Crystal record: Cd3Zn2Se4Te (Imm2)

The starting structure is a calculated one, made by putting other elements into a structure from the Materials Project or the Crystallography Open Database and relaxing it with the learned potential PET-OMat.

How was it computed?
Structure relaxed by r2SCAN in our DFT code. Also run on that structure: G0W0@HSE06 (VASP).

Computing times, on virtual CPUs of a shared AMD EPYC server
Method | k-points | One run
r2SCAN (our DFT code) | 6×6×6 | 3.7 min on 1 CPU
r2SCAN+D3(BJ)-ATM+SOC (our DFT code) | 6×6×6 | 2.2 min on 6 CPUs
PBE0-1/3 (our DFT code) | 4×4×4 | 2.4 min on 4 CPUs
HSE06 (our DFT code) | 4×4×4 | 1.7 min on 4 CPUs
G0W0@HSE06 (VASP) | 2×2×2 | not given
evGW0@PBEsol (VASP) | 2×2×2 | not given
One run is the wall time to compute the 10-atom cell from scratch, at fixed geometry with those k-points, plus any analysis of its bands, orbitals and charges, which differs between methods. Semilocal runs correct the energies, forces and stresses of PBE0-1/3 (our DFT code) and HSE06 (our DFT code) for a coarse k-mesh, and a single run's time leaves them out.

The G0W0@HSE06 gap is rough, as its basis and k-mesh aren't fully converged. Spin-orbit coupling is left out of the properties listed below, though the crystal holds Te.

Where are the atoms?
The crystal is orthorhombic (Imm2). Its primitive cell in JSON:
{"lattice_angstrom": [[-4.2426, 0.0, 0.0], [0.0, 0.0, -5.9646], [2.1213, -10.7818, -2.9823]], "species": ["Zn", "Zn", "Se", "Se", "Se", "Se", "Cd", "Cd", "Cd", "Te"], "fractional": [[0.7958, 0.2302, 0.5915], [0.2042, 0.8217, 0.4085], [0.89, 0.9052, 0.78], [0.11, 0.6852, 0.22], [0.7094, 0.0421, 0.4187], [0.2906, 0.4608, 0.5813], [0.0, 0.9972, 0.0], [0.6135, 0.4161, 0.227], [0.3865, 0.6431, 0.773], [0.5, 0.2988, 0.0]]}

What is known of its stability?
At 0 K, PBEsol in our DFT code finds no imaginary vibration at the zone centre.

What does the calculation predict?
Band gap (eV): r2SCAN gives 0.84, G0W0@HSE06 gives 1.63
Formation energy (eV/atom): r2SCAN gives −0.726
Volume per atom (Å³): r2SCAN gives 27.28
Bulk modulus (GPa): r2SCAN gives 52

In r2SCAN the gap is nearly direct; the valence edge is mainly Te p and Se p; the conduction edge is mainly Cd s, Zn s and Se s. The self-consistent evGW0@PBEsol in the program VASP gives a band gap of 1.19 eV. PBE0-1/3 typically makes a semiconductor's gap 1.1 eV too wide. The hybrid PBE0-1/3 in our DFT code disagrees on the band gap, giving 2.43 eV. Local-orbital PBEsol in the program CP2K disagrees on the band gap, giving 0.18 eV. TM in the program VASP has no result, as its relaxation didn't settle in 14 steps.